Ba2AlVSe6 (P4/mmm)

This crystal was derived from Ba2AlVO6 (P4/mmm; itself made from BaSnO3 by substitution) by replacing O by Se.

How was it computed?
We optimised the atoms and lattice with plane-wave PBE in VASP, keeping the symmetry.

Computing times, on virtual CPUs of a shared server
Method | k-points | One run
PBE (VASP) | 6×6×3 | 4.4 min on 2 CPUs
One run is the wall time to compute the 10-atom cell from scratch, at fixed geometry with those k-points, plus any analysis of its bands, orbitals and charges, which differs between methods.

A machine-learned potential finds that this structure, once disturbed, distorts and gains at least 107 meV per atom. The density of states is a broadened average over interpolated bands, and can be 20% or more from the value at the Fermi level itself. The spins were started parallel, and another order may lie lower.

Where are the atoms?
The crystal is tetragonal (P4/mmm). Its primitive cell in POSCAR format:
Ba2AlVSe6
1.0
4.9875 0 0
0 4.9875 0
0 0 10.3279
Se Al V Ba
6 1 1 2
Direct
0.5 0 0
0 0.5 0
0 0 0.2533
0.5 0 0.5
0 0.5 0.5
0 0 0.7467
0 0 0
0 0 0.5
0.5 0.5 0.2451
0.5 0.5 0.7549

What does the calculation predict?
Formation energy (eV/atom): PBE gives −1.067
Spin moment per atom (μB): PBE gives 0.07
Volume per atom (Å³): PBE gives 25.69
Density of states at E_F (states/eV per atom): PBE gives 0.74

It has no band gap in PBE, and the states at the Fermi level are mainly Se p and V d. Local-orbital PBE in the program CP2K has no result, as it didn't converge within the allowed steps.